Crystal record: RbCoCrF6 (C2/m)

The starting structure is Materials Project mp-1219598.

Method
VASP relaxed the atoms and the lattice in PBE+U, with PBE PAW potentials (F, Cr_pv, Co, Rb_sv), a 520 eV cutoff, Gaussian smearing of 0.05 eV, U = 3.7 eV on Cr d, U = 3.32 eV on Co d and 4×4×4 k-points along the computed cell's own vectors. r2SCAN was run once at that geometry, with no U, from the same starting spins. Its potential for Cr has the 3p shell in the core. The spins are collinear and spin–orbit coupling is left out, so no moment has an orbital part. An atom's moment is the part within a sphere round it, so the atoms' moments needn't add up to the cell's. In a test, such moments on V to Ni lay typically 0.2 to 0.4 μB from measured ordered moments. In a test, a search of spin orders like the one below ended with antiparallel spins for three in four known antiferromagnets, and with parallel ones for seven in eight ferromagnets.

Computing times, on virtual CPUs of a shared Intel Xeon server
Method | k-points | Work | Runs | Total CPU time
PBE+U (VASP) | 4×4×4 | 1 cell of 18 atoms, relaxed | 7 | 18 h
r2SCAN (VASP) | 4×4×4 | 1 cell of 18 atoms, fixed geometry | 1 | 2.8 h
A total includes any relaxation, mostly from another method's geometry, and further runs for band edges, spin states, other properties or references, whose cells and meshes can differ.

The relaxed crystal lies within 0.1 Å of the higher symmetry Imma. In a test of crystals so near a higher symmetry, about one in twenty had stopped over 1 meV per atom short of its minimum. The PBE+U formation energy is against the pure elements, each relaxed by the same method but with no U on Cr or Co. It includes the fitted corrections of Wang et al. (2021) that the Materials Project uses: −0.462 eV for each F, −1.999 eV for each Cr and −1.638 eV for each Co. In a test on known compounds, such values lay typically 0.05 eV per atom from measured enthalpies, and over 0.18 in one case of ten. It doesn't show whether the crystal is stable against other compounds.

Structure
The crystal is monoclinic, C2/m (No. 12), with a = 12.888 Å, b = 7.329 Å, c = 7.424 Å, β = 125.0°. These and the sites are of the conventional cell, and the computed one has 18 atoms.

Element | Site | Position | Spin moment in PBE+U (μB) | Spin moment in r2SCAN (μB)
F | 4i | 0.5610, 0, 0.3107 | 0.00 | 0.00
F | 4i | 0.8271, 0, 0.0726 | 0.06 | 0.08
F | 8j | 0.1224, 0.3091, 0.0769 | 0.02 | 0.02
F | 8j | 0.3778, 0.1909, 0.3311 | 0.02 | 0.04
Cr | 2d | 0, 1/2, 1/2 | 2.93 | 2.88
Cr | 2b | 0, 1/2, 0 | −2.89 | −2.86
Co | 4e | 1/4, 1/4, 0 | 2.80 | 2.77
Rb | 4i | 0.1081, 0, 0.3543 | 0.00 | 0.00

Results
Property | Method and value
Net spin moment of the 18-atom cell | PBE+U gives 6.00 μB, r2SCAN gives 6.00 μB
Formation energy | PBE+U gives −2.872 eV/atom
Volume | PBE+U gives 15.96 Å³ per atom

In PBE+U the state given has antiparallel spins that don't cancel, and a gap at the computed k-points. Its spins started with sizes of 4 μB on Cr and 4 μB on Co. The crystal was first relaxed from a start with parallel spins, and two other patterns of signs were then tried at that geometry. The lower lay 4 meV per atom of Co or Cr below the first state, so it was relaxed in its turn and is the one given. The first had parallel spins, with a net moment of 12.00 μB for this cell. So small a difference leaves the true order open. The relaxation kept the symmetry of the atoms and their starting spins. Any distortions of under 0.02 Å were then averaged out. The crystal started in the space group Imma and ended in C2/m. That change may belong to this one state at 0 K, and need not be seen in a sample.